Crystal record: FePt3Au2 (C2/m)

This crystal was derived from FePt5 (C2/m) by replacing 40% of the Pt by Au in an ordered pattern.

We optimised the atoms and lattice with plane-wave r2SCAN in VASP, keeping the symmetry. For comparison we relaxed it with PBEsol (VASP) and the machine-learned potential SevenNet-l3i5.

Computing times, on virtual CPUs of a shared Intel Xeon server
Method | k-points | One run
r2SCAN (VASP) | 12×7×12 | not given
PBEsol (VASP) | 12×7×12 | not given
SevenNet-l3i5 | n/a | under 1 s on 1 CPU
PBEsol+DMFT (w2dynamics) | 12×6×12 | 11 min on 8 CPUs
One run is the wall time to compute the 6-atom cell from scratch, at fixed geometry with those k-points, plus any analysis of its bands, orbitals and charges, which differs between methods. DMFT's k-points and times are for primitive cells, which can have fewer atoms, and one run covers its bands and all the iterations of its loop.

The density of states is a broadened average over interpolated bands, and can be 20% or more from the value at the Fermi level itself. The spins were started parallel, and another order may lie lower.

Formation energy (eV/atom): r2SCAN gives −0.076, PBEsol gives −0.020, SevenNet-l3i5 gives 0.027
Spin moment per atom (μB): r2SCAN gives 0.69, PBEsol gives 0.63
Volume per atom (Å³): r2SCAN gives 15.63, PBEsol gives 15.18, SevenNet-l3i5 gives 15.72
Bulk modulus (GPa): SevenNet-l3i5 gives 198
Density of states within 0.4 eV of E_F (states/eV per atom): r2SCAN gives 0.64, PBEsol gives 0.78

It has no band gap in r2SCAN, and the states at the Fermi level are mainly Pt d and Fe d. Dynamical mean-field theory (PBEsol+DMFT in w2dynamics; U = 6.6 eV and J = 0.82 eV on Fe d) describes the paramagnet at 600 K. Such results depend on U and J. The paramagnet is a bad metal, in which d electrons of Fe scatter too strongly to form quasiparticles, so it has no mass enhancement. It has unscreened d moments of up to 2.9 μB.

At 0 K, SevenNet-l3i5 finds it unstable, with imaginary vibration in a supercell of 12 atoms (down to 86i cm⁻¹). Its r2SCAN energy of mixing from FePt5 and FeAu5 in the C2/m structure is +14 meV/atom.

{"space_group": "C2/m (No. 12)", "abc_angstrom": [12.058, 2.817, 5.68], "angles": [90, 103.57, 90], "sites": [["Fe", "2a", 0, 0, 0], ["Pt", "2c", 0, 0, 0.5], ["Pt", "4i", 0.3413, 0, 0.158], ["Au", "4i", 0.6639, 0, 0.328]]}